Relaxed structures: In3Ga4AsSb6

One point defect at a time was put into In3Ga4AsSb6: As-on-Ga antisite (site 1 of 4); In vacancy (site 2 of 3); In vacancy (site 3 of 3). The perfect cell has 28 atoms. Its lattice was held, and the atoms relaxed.

A neutral As-on-Ga antisite (site 1 of 4) in In3Ga4AsSb6 (P1), 28-atom cell, relaxed in r2SCAN:
28
Lattice="-7.3146 2.2084 -0.0042 0.0008 8.8363 0.0002 1.322 -4.4183 -13.2179" pbc="T T T"
Sb -1.392 -0.019 -12.911
Sb -1.454 4.432 -12.924
In -2.044 -2.206 -11.296
In -2.026 2.2 -11.349
Sb -4.745 2.203 -10.712
Sb -4.778 6.632 -10.708
Ga -5.352 0.005 -9.321
Ga -5.326 4.411 -9.342
Sb -0.627 -2.203 -8.859
Sb -0.606 2.192 -8.929
In -1.342 0.028 -7.318
In -1.277 4.379 -7.336
Sb -4.094 4.408 -6.99
Sb -4.168 0.002 -6.936
Ga -4.821 2.247 -5.614
Ga -4.803 6.582 -5.621
As 0.073 0.147 -5.075
As 0.098 4.262 -5.076
As -0.577 6.636 -3.981
Ga -0.558 2.21 -3.906
Sb -3.229 2.223 -3.452
Sb -3.32 6.623 -3.376
Ga -3.932 8.88 -2.087
Ga -3.914 4.383 -2.038
Sb -6.527 4.412 -1.621
Sb -6.555 8.854 -1.609
In -7.258 6.608 -0.062
In 0.002 0.03 -0.048

A neutral As-on-Ga antisite (site 1 of 4) in In3Ga4AsSb6 (P1), 28-atom cell, relaxed in PBEsol:
28
Lattice="-7.2853 2.1998 -0.0064 -0.0004 8.7979 0.0003 1.3131 -4.3995 -13.1614" pbc="T T T"
Sb -1.386 -0.017 -12.856
Sb -1.452 4.41 -12.867
In -2.039 -2.195 -11.252
In -2.021 2.19 -11.296
Sb -4.73 2.194 -10.669
Sb -4.763 6.603 -10.669
Ga -5.332 0.004 -9.288
Ga -5.307 4.394 -9.305
Sb -0.608 2.186 -8.884
Sb -0.63 -2.193 -8.826
In -1.34 0.025 -7.289
In -1.284 4.367 -7.303
Sb -4.088 4.391 -6.957
Sb -4.15 0.004 -6.913
Ga -4.805 2.232 -5.593
Ga -4.785 6.562 -5.6
As 0.065 0.13 -5.051
As 0.09 4.262 -5.051
As -0.577 6.603 -3.957
Ga -0.562 2.201 -3.888
Sb -3.216 2.213 -3.443
Sb -3.306 6.593 -3.368
Ga -3.91 8.841 -2.08
Ga -3.895 4.363 -2.032
Sb -6.498 4.393 -1.617
Sb -6.521 8.813 -1.598
In 0.002 0.028 -0.05
In -7.224 6.58 -0.062

A neutral In vacancy (site 2 of 3) in In3Ga4AsSb6 (P1), 28-atom cell, relaxed in r2SCAN:
27
Lattice="-7.3146 2.2084 -0.0042 0.0008 8.8363 0.0002 1.322 -4.4183 -13.2179" pbc="T T T"
Sb -1.418 -0.02 -12.911
Sb -1.413 4.458 -12.828
In -1.969 2.186 -11.213
In -2.033 -2.161 -11.126
Sb -4.756 2.193 -10.715
Sb -4.854 6.65 -10.638
Ga -5.462 4.376 -9.297
Ga -5.48 0.049 -9.229
Sb -0.715 1.877 -8.689
Sb -0.76 -1.753 -8.592
In -1.284 4.443 -7.456
Sb -3.931 -0.018 -7.066
Sb -4.12 4.391 -6.968
Ga -4.822 2.117 -5.653
Ga -4.802 6.669 -5.677
As 0.031 -0.041 -5.331
As 0.07 4.417 -5.119
Ga -0.528 2.117 -4.05
Ga -0.547 6.68 -4.023
Sb -3.198 2.187 -3.475
Sb -3.214 6.64 -3.463
Ga -3.881 4.406 -2.101
Ga -3.884 8.84 -2.036
Sb -6.51 4.397 -1.702
Sb -6.524 8.844 -1.679
In -7.261 2.213 -0.053
In -7.264 6.612 -0.083

A neutral In vacancy (site 2 of 3) in In3Ga4AsSb6 (P1), 28-atom cell, relaxed in PBEsol:
27
Lattice="-7.2853 2.1998 -0.0064 -0.0004 8.7979 0.0003 1.3131 -4.3995 -13.1614" pbc="T T T"
Sb -1.427 -0.027 -12.846
Sb -1.419 4.464 -12.734
In -1.958 2.176 -11.148
In -2.032 -2.124 -11.005
Sb -4.747 2.18 -10.681
Sb -4.862 6.632 -10.572
Ga -5.462 4.349 -9.258
Ga -5.485 0.067 -9.166
Sb -0.739 1.821 -8.616
Sb -0.779 -1.62 -8.449
In -1.269 4.442 -7.443
Sb -3.84 -0.029 -7.069
Sb -4.093 4.366 -6.948
Ga -4.789 2.084 -5.655
Ga -4.764 6.646 -5.664
As 0.013 -0.076 -5.411
As 0.08 4.39 -5.111
Ga -0.524 2.078 -4.085
Ga -0.538 6.648 -4.029
Sb -3.182 2.168 -3.476
Sb -3.193 6.611 -3.446
Ga -3.869 4.377 -2.1
Ga -3.864 8.803 -2.011
Sb -6.496 4.364 -1.725
Sb -6.505 8.807 -1.681
In -7.246 6.572 -0.099
In -7.237 2.205 -0.047

A neutral In vacancy (site 3 of 3) in In3Ga4AsSb6 (P1), 28-atom cell, relaxed in r2SCAN:
27
Lattice="-7.3146 2.2084 -0.0042 0.0008 8.8363 0.0002 1.322 -4.4183 -13.2179" pbc="T T T"
In -5.978 -2.18 -13.123
Sb -1.507 -0.34 -12.758
Sb -1.476 4.813 -12.683
In -1.977 2.215 -11.472
Sb -4.718 2.195 -10.705
Sb -4.374 6.654 -10.743
Ga -5.428 -0.084 -9.396
Ga -5.288 4.487 -9.384
Sb -0.804 -2.252 -9.303
Sb -0.592 2.23 -8.964
In -1.285 -0.115 -7.474
In -1.286 4.516 -7.409
Sb -4.153 -0.01 -7.004
Sb -4.121 4.428 -6.954
Ga -4.841 2.194 -5.626
Ga -4.822 6.639 -5.572
As 0.028 -0.02 -5.114
As 0.041 4.433 -5.073
Ga -0.61 2.194 -3.922
Ga -0.588 6.633 -3.874
Sb -3.275 2.191 -3.418
Sb -3.254 6.642 -3.339
Ga -3.881 4.389 -1.973
Ga -3.873 8.859 -1.9
Sb -6.528 4.393 -1.628
Sb -6.555 8.861 -1.555
In -0.052 4.387 -0.017

A neutral In vacancy (site 3 of 3) in In3Ga4AsSb6 (P1), 28-atom cell, relaxed in PBEsol:
27
Lattice="-7.2853 2.1998 -0.0064 -0.0004 8.7979 0.0003 1.3131 -4.3995 -13.1614" pbc="T T T"
In -5.977 6.637 -13.034
Sb -1.527 -0.402 -12.643
Sb -1.496 4.864 -12.543
In -1.96 2.202 -11.432
Sb -4.693 2.183 -10.662
Sb -4.261 6.621 -10.73
Sb -0.822 -2.257 -9.37
Ga -5.397 -0.111 -9.387
Ga -5.245 4.487 -9.361
Sb -0.578 2.224 -8.938
In -1.277 -0.136 -7.489
In -1.276 4.515 -7.406
Sb -4.131 -0.015 -6.993
Sb -4.094 4.416 -6.925
Ga -4.824 2.183 -5.611
Ga -4.798 6.618 -5.535
As 0.014 -0.028 -5.115
As 0.032 4.421 -5.062
Ga -0.624 2.184 -3.925
Ga -0.599 6.607 -3.858
Sb -3.276 2.18 -3.395
Sb -3.253 6.62 -3.289
Ga -3.869 4.362 -1.928
Ga -3.867 8.837 -1.842
Sb -6.519 4.367 -1.626
Sb -6.55 8.832 -1.531
In -0.073 4.361 -0.004
